Relaxed structures: In4TeSe2S

The amount of As in In4TeSe2S was varied, by putting it in place of one Se atom (site 2 of 2) in cells of 32 and 16 atoms. In each cell the atoms and the lattice relaxed.

In4TeSe2S (P3m1), relaxed in PBE+D3(BJ) (GPAW):
{"group": "P3m1", "cell": {"a": 4.057, "c": 16.744}, "sites": [["In", "1a", 0, 0, 0.6727], ["In", "1a", 0, 0, 0.8383], ["In", "1c", "2/3", "1/3", 0.1676], ["In", "1c", "2/3", "1/3", 0.3343], ["S", "1a", 0, 0, 0.399], ["Se", "1a", 0, 0, 0.0922], ["Se", "1c", "2/3", "1/3", 0.9142], ["Te", "1c", "2/3", "1/3", 0.5816]]}

As substituting for Se (site 2 of 2) in In4TeSe2S (P3m1), 12.5% As, spin-polarized, relaxed in PBE+D3(BJ) (GPAW):
{"group": "P3m1", "cell": {"a": 8.154, "c": 16.588}, "sites": [["As", "1a", 0, 0, 0.9223], ["In", "1a", 0, 0, 0.1665], ["In", "1a", 0, 0, 0.3346], ["In", "1c", "2/3", "1/3", 0.6721], ["In", "1c", "2/3", "1/3", 0.8392], ["In", "3d", 0.0002, 0.5001, 0.3341], ["In", "3d", 0.0003, 0.5002, 0.1655], ["In", "3d", 0.1587, 0.3174, 0.8422], ["In", "3d", 0.1673, 0.3346, 0.6744], ["S", "1c", "2/3", "1/3", 0.3979], ["S", "3d", 0.1668, 0.3336, 0.3983], ["Se", "1c", "2/3", "1/3", 0.0909], ["Se", "3d", 0.0016, 0.5008, 0.9109], ["Se", "3d", 0.1661, 0.3323, 0.0909], ["Te", "1a", 0, 0, 0.5829], ["Te", "3d", 0.0012, 0.5006, 0.5815]]}

As substituting for Se (site 2 of 2) in In4TeSe2S (P3m1), 25% As, spin-polarized, relaxed in PBE+D3(BJ) (GPAW):
16
Lattice="4.0644 0 0 -2.0322 3.5199 0 0 0 33.1554" pbc="T T T"
Se 2.032 1.173 1.538
In 0 2.347 2.797
In 0 2.347 5.59
S 2.032 1.173 6.663
Te 0 2.347 9.7
In 2.032 1.173 11.243
In 2.032 1.173 14.041
As 0 2.347 15.209
Se 2.032 1.173 17.99
In 0 2.347 19.256
In 0 2.347 22.052
S 2.032 1.173 23.134
Te 0 2.347 26.165
In 2.032 1.173 27.684
In 2.032 1.173 30.458
Se 0 2.347 31.723
